Relaxed structures: BeSe

In BeSe, one Se atom in 27 was replaced by Cl, As or Te. All runs used one cell of 54 atoms, in which the atoms and the lattice relaxed.

Cl substituting for Se in BeSe (F-43m), 1 in 27, relaxed in PBEsol (GPAW):
{"group": "F-43m", "cell": {"a": 15.41}, "sites": [["Be", "4a", 0, 0, 0], ["Be", "16e", 0.1624, 0.1624, 0.6624], ["Be", "16e", 0.1669, 0.1669, 0.3331], ["Be", "24f", 0, 0, 0.3341], ["Be", "48h", 0.0006, 0.1669, 0.1669], ["Cl", "4d", 0.25, 0.25, 0.75], ["Se", "16e", 0.0833, 0.0833, 0.0833], ["Se", "16e", 0.0835, 0.0835, 0.4165], ["Se", "24g", 0.0835, 0.25, 0.25], ["Se", "48h", 0.0835, 0.0835, 0.7505]]}

As substituting for Se in BeSe (F-43m), 1 in 27, spin-polarized, relaxed in PBEsol (GPAW):
{"group": "F-43m", "cell": {"a": 15.423}, "sites": [["As", "4d", 0.25, 0.25, 0.75], ["Be", "4a", 0, 0, 0], ["Be", "16e", 0.1667, 0.1667, 0.3333], ["Be", "16e", 0.1672, 0.1672, 0.6672], ["Be", "24f", 0, 0, 0.3332], ["Be", "48h", 0.0001, 0.1667, 0.8333], ["Se", "16e", 0.0833, 0.0833, 0.0833], ["Se", "16e", 0.0833, 0.0833, 0.4167], ["Se", "24g", 0.0833, 0.25, 0.25], ["Se", "48h", 0.0832, 0.0832, 0.75]]}

Te substituting for Se in BeSe (F-43m), 1 in 27, relaxed in PBEsol (GPAW):
{"group": "F-43m", "cell": {"a": 15.48}, "sites": [["Be", "4a", 0, 0, 0], ["Be", "16e", 0.1619, 0.1619, 0.6619], ["Be", "16e", 0.1666, 0.1666, 0.3334], ["Be", "24f", 0, 0, 0.3333], ["Be", "48h", 0.0002, 0.1668, 0.1668], ["Se", "16e", 0.0833, 0.0833, 0.4167], ["Se", "16e", 0.0833, 0.0833, 0.0833], ["Se", "24g", 0.0834, 0.25, 0.25], ["Se", "48h", 0.0822, 0.0822, 0.75], ["Te", "4d", 0.25, 0.25, 0.75]]}
